Crystal record: PtCoCuNi5 (I212121)

This crystal was derived from MnCoNi6 (P4/mmm; itself made from Ni3Fe by substitution) by replacing Mn by Pt, then replacing 16.7% of the Ni by Cu in an ordered pattern.

Method
We optimised the atoms and lattice with plane-wave PBE, keeping the symmetry. For comparison we relaxed it with the machine-learned potential PET-OMat-S.

Computing times, on virtual CPUs of a shared Intel Xeon (Granite Rapids) server
Method | k-points | One run
PBE | 6×6×6 | 2.9 min on 12 CPUs
PET-OMat-S | n/a | under 1 s on 1 CPU
One run is the wall time to compute the 16-atom cell from scratch, at fixed geometry with those k-points, plus any analysis of its bands, orbitals and charges, which differs between methods.

The density of states is a broadened average over interpolated bands, and can be 20% or more from the value at the Fermi level itself. The spins were started parallel, and another order may lie lower.

Structure
The crystal is orthorhombic (I212121). Its primitive cell in POSCAR format:
PtCoCuNi5
1.0
-3.6133 3.6133 0
3.6133 3.6133 0
0 -3.6133 -7.1673
Pt Co Ni Cu
2 2 10 2
Direct
0.9982 0 0
0.5018 0.5 0
0.75 0.7441 0.5
0.25 0.2559 0.5
0.9987 0.5 0
0.5013 0 0
0.6181 0.1181 0.7362
0.1196 0.6196 0.7393
0.6189 0.6189 0.7378
0.75 0.2515 0.5
0.25 0.7485 0.5
0.8811 0.3811 0.2622
0.8819 0.8819 0.2638
0.3804 0.3804 0.2607
0.1202 0.1202 0.7404
0.3798 0.8798 0.2596

Properties
Property | PBE | PET-OMat-S
Formation energy (eV/atom) | −0.007 | −0.009
Spin moment per atom (μB) | 0.65 | n/a
Volume per atom (Å³) | 11.70 | 11.58
Bulk modulus (GPa) | n/a | 195
Density of states within 0.4 eV of E_F (states/eV per atom) | 1.36 | n/a

It has no band gap in PBE, and the states at the Fermi level are mainly Ni d and Co d.

Stability
At 0 K, PET-OMat-S finds no imaginary vibration in a supercell of 64 atoms. Its PBE energy of mixing from PtCoNi6 and PtCoCu6 in the P4/mmm structure is +12 meV/atom.